Relaxed structures: CrTaTe4

In CrTaTe4, the spins of the Cr atoms were started parallel, alternating in sign from one plane of Cr to the next, or absent. Indices refer to the conventional cell of the ordered crystal (P2/m). On the hexagonal axes of the simpler crystal in which Cr and Ta aren't told apart, (001) is of the type {0001}, (010) is of the type {11-20} and (100) is of the type {10-10}. The atoms, the lattice and the sizes of the moments relaxed in each state.

CrTaTe4 (P2/m), spins ferromagnetic, unstable to distortion according to a learned potential, relaxed in rev-vdW-DF2 (VASP):
{"group": "P2/m", "cell": {"a": 6.424, "b": 3.731, "c": 6.657, "beta": 90.1}, "sites": [["Cr", "1e", 0.5, 0.5, 0], ["Ta", "1a", 0, 0, 0], ["Te", "2m", 0.3423, 0, 0.747], ["Te", "2n", 0.1758, 0.5, 0.2644]]}

CrTaTe4 (P2/m), spins alternating (001) planes, relaxed in rev-vdW-DF2 (VASP):
{"group": "P2/m", "cell": {"a": 6.408, "b": 3.732, "c": 6.662, "beta": 90.14}, "sites": [["Cr", "1e", 0.5, 0.5, 0], ["Ta", "1a", 0, 0, 0], ["Te", "2m", 0.3427, 0, 0.7473], ["Te", "2n", 0.1758, 0.5, 0.2647]]}

CrTaTe4 (P2/m), spins alternating (010) planes, relaxed in rev-vdW-DF2 (VASP):
{"group": "P2/m", "cell": {"a": 6.455, "b": 3.688, "c": 6.726, "beta": 90.7}, "sites": [["Cr", "1e", 0.5, 0.5, 0], ["Ta", "1a", 0, 0, 0], ["Te", "2m", 0.3427, 0, 0.2526], ["Te", "2n", 0.1744, 0.5, 0.7378]]}

CrTaTe4 (P2/m), spins alternating (100) planes, relaxed in rev-vdW-DF2 (VASP):
{"group": "P2/m", "cell": {"a": 6.687, "b": 3.746, "c": 12.784, "beta": 90.24}, "sites": [["Cr", "1b", 0, 0.5, 0], ["Cr", "1f", 0, 0.5, 0.5], ["Ta", "2m", 0.0002, 0, 0.2509], ["Te", "2m", 0.2511, 0, 0.0789], ["Te", "2m", 0.252, 0, 0.5784], ["Te", "2n", 0.2625, 0.5, 0.8378], ["Te", "2n", 0.264, 0.5, 0.3383]]}

CrTaTe4 (P2/m), no spin, relaxed in rev-vdW-DF2 (VASP):
{"group": "P2/m", "cell": {"a": 6.25, "b": 3.601, "c": 6.816, "beta": 90.03}, "sites": [["Cr", "1e", 0.5, 0.5, 0], ["Ta", "1a", 0, 0, 0], ["Te", "2m", 0.3461, 0, 0.2506], ["Te", "2n", 0.1776, 0.5, 0.7353]]}
